Relaxed structures: HCdOCl

A uniaxial stress strained HCdOCl along [11-20]. Positive strain is tensile. The atoms and the rest of the lattice relaxed, so that the only stress is the imposed one.

HCdOCl (P63mc), -1.2% uniaxial strain along [11-20], relaxed in PBE (VASP):
{"group": "Cmc2_1", "cell": {"a": 3.685, "b": 6.492, "c": 10.735}, "sites": [["Cd", "4a", 0, 0.3326, 0.5068], ["Cl", "4a", 0, 0.3329, 0.8495], ["H", "4a", 0, 0.0002, 0.6776], ["O", "4a", 0, 0.0009, 0.5864]]}

HCdOCl (P63mc), +1.2% uniaxial strain along [11-20], relaxed in PBE (VASP):
{"group": "Cmc2_1", "cell": {"a": 3.775, "b": 6.43, "c": 10.642}, "sites": [["Cd", "4a", 0, 0.334, 0.0073], ["Cl", "4a", 0, 0.334, 0.3494], ["H", "4a", 0, 0.0001, 0.6779], ["O", "4a", 0, 0.0008, 0.5858]]}

HCdOCl (P63mc), +2.4% uniaxial strain along [11-20], relaxed in PBE (VASP):
{"group": "Cmc2_1", "cell": {"a": 3.82, "b": 6.4, "c": 10.595}, "sites": [["Cd", "4a", 0, 0.3346, 0.0077], ["Cl", "4a", 0, 0.3348, 0.3492], ["H", "4a", 0, 0.0003, 0.678], ["O", "4a", 0, 0.0016, 0.5855]]}

HCdOCl (P63mc), +2.4% uniaxial strain along [11-20], other dimensions held, relaxed in PBE (VASP):
{"group": "Cmc2_1", "cell": {"a": 3.82, "b": 6.461, "c": 10.69}, "sites": [["Cd", "4a", 0, 0.3344, 0.0076], ["Cl", "4a", 0, 0.3344, 0.3514], ["H", "4a", 0, 0.0002, 0.1765], ["O", "4a", 0, 0.0007, 0.5849]]}
